Relaxed structures: TaNbO5

The amount of N in TaNbO5 was varied, by putting it in place of one O atom (site 3 of 6) in cells of 56, 28 and 14 atoms. In each cell the atoms and the lattice relaxed.

TaNbO5 (Pmm2), relaxed in PBEsol (VASP):
{"group": "Pmm2", "cell": {"a": 3.832, "b": 12.955, "c": 3.902}, "sites": [["Nb", "2h", 0.5, 0.354, 0.9497], ["O", "1a", 0, 0, 0.0124], ["O", "1d", 0.5, 0.5, 0.9941], ["O", "2g", 0, 0.1499, 0.516], ["O", "2g", 0, 0.3152, 0.9982], ["O", "2h", 0.5, 0.1852, 0.0063], ["O", "2h", 0.5, 0.3513, 0.4887], ["Ta", "2g", 0, 0.1467, 0.0378]]}

N substituting for O (site 3 of 6) in TaNbO5 (Pmm2), 2.5% N, spin-polarized, relaxed in PBEsol (VASP):
56
Lattice="0 -0.0038 7.8173 7.6589 -0.0019 3.9087 0 12.976 -0.0062" pbc="T T T"
O 0 4.096 0.008
Ta 0 11.092 0.016
Ta 0 1.911 0.156
O 1.92 4.579 1.91
O 1.922 8.399 1.92
O 0 1.923 2.02
O 3.834 1.942 2.019
N 0 10.912 1.989
O 3.885 11.04 2.013
Nb 1.918 4.593 3.708
Nb 5.743 4.59 3.707
Nb 1.908 8.371 3.722
Nb 5.745 8.374 3.72
O 1.917 2.409 3.928
O 5.742 2.408 3.941
O 0 4.094 3.888
O 3.83 4.087 3.902
O 1.932 6.483 3.908
O 5.729 6.485 3.868
O 0 8.83 3.943
O 3.826 8.908 3.91
O 1.907 10.594 3.867
O 0 0.016 4.013
O 3.829 0 3.959
O 5.751 10.59 3.988
Ta 0 11.092 3.982
Ta 0 1.916 4.07
Ta 3.829 1.9 4.063
Ta 3.825 11.071 4.053
O 1.906 4.546 5.819
O 5.739 4.577 5.819
O 5.737 8.397 5.829
O 1.955 8.45 5.829
O 3.825 1.941 5.928
O 0 1.985 5.93
O 0 10.917 5.896
O 3.774 11.038 5.921
Nb 1.916 4.588 7.616
Nb 5.741 4.591 7.617
Nb 1.913 8.372 7.629
Nb 5.751 8.369 7.631
O 0 0.016 7.807
O 1.916 2.406 7.85
O 5.742 2.407 7.837
O 3.829 4.085 7.811
O 1.93 6.483 7.776
O 5.727 6.481 7.817
O 0 8.836 7.769
O 3.833 8.906 7.819
O 5.752 10.592 7.776
O 3.83 -0.002 7.867
O 1.908 10.588 7.896
Ta 3.83 1.898 7.972
Ta 3.834 11.069 7.962
O 5.753 4.544 9.728
O 5.704 8.448 9.738

N substituting for O (site 3 of 6) in TaNbO5 (Pmm2), 5% N, spin-polarized, relaxed in PBEsol (VASP):
28
Lattice="-3.8319 0.0036 -3.9234 3.8319 0.0036 -3.9234 0 -12.9713 0.0119" pbc="T T T"
O 0 -12.946 -7.774
Ta 0 -1.876 -7.821
Ta 0 -11.041 -7.655
O 0 -11.018 -5.798
N 0 -2.015 -5.842
Nb -1.915 -8.368 -4.116
Nb 1.915 -8.368 -4.116
Nb -1.914 -4.588 -4.108
Nb 1.914 -4.588 -4.108
O 0 -12.95 -3.866
O -1.916 -10.556 -3.877
O 1.916 -10.556 -3.877
O 0 -8.877 -3.909
O -1.916 -6.484 -3.93
O 1.916 -6.484 -3.93
O 0 -4.099 -3.895
O -1.915 -2.39 -3.902
O 1.915 -2.39 -3.902
Ta 0 -1.881 -3.837
Ta 0 -11.047 -3.733
O -1.919 -8.41 -1.988
O 1.919 -8.41 -1.988
O -1.937 -4.56 -1.985
O 1.937 -4.56 -1.985
O 0 -11.036 -1.874
O 0 -1.993 -1.92
O 0 -8.881 0.006
O 0 -4.101 -0.024

N substituting for O (site 3 of 6) in TaNbO5 (Pmm2), 10% N, spin-polarized, relaxed in PBEsol (VASP):
14
Lattice="-3.8351 0 0 0 0.0048 -3.9209 0 -13.0032 0.0158" pbc="T T T"
O 0 -12.961 -3.858
O -1.918 -10.568 -3.876
O 0 -4.148 -3.9
O -1.918 -2.35 -3.899
Ta 0 -1.863 -3.884
Ta 0 -11.06 -3.734
O -1.918 -8.421 -1.988
O -1.918 -4.521 -1.963
O 0 -11.029 -1.876
N 0 -2.169 -1.927
Nb -1.918 -8.389 -0.193
Nb -1.918 -4.611 -0.154
O 0 -8.893 0.009
O -1.918 -6.502 -0.004
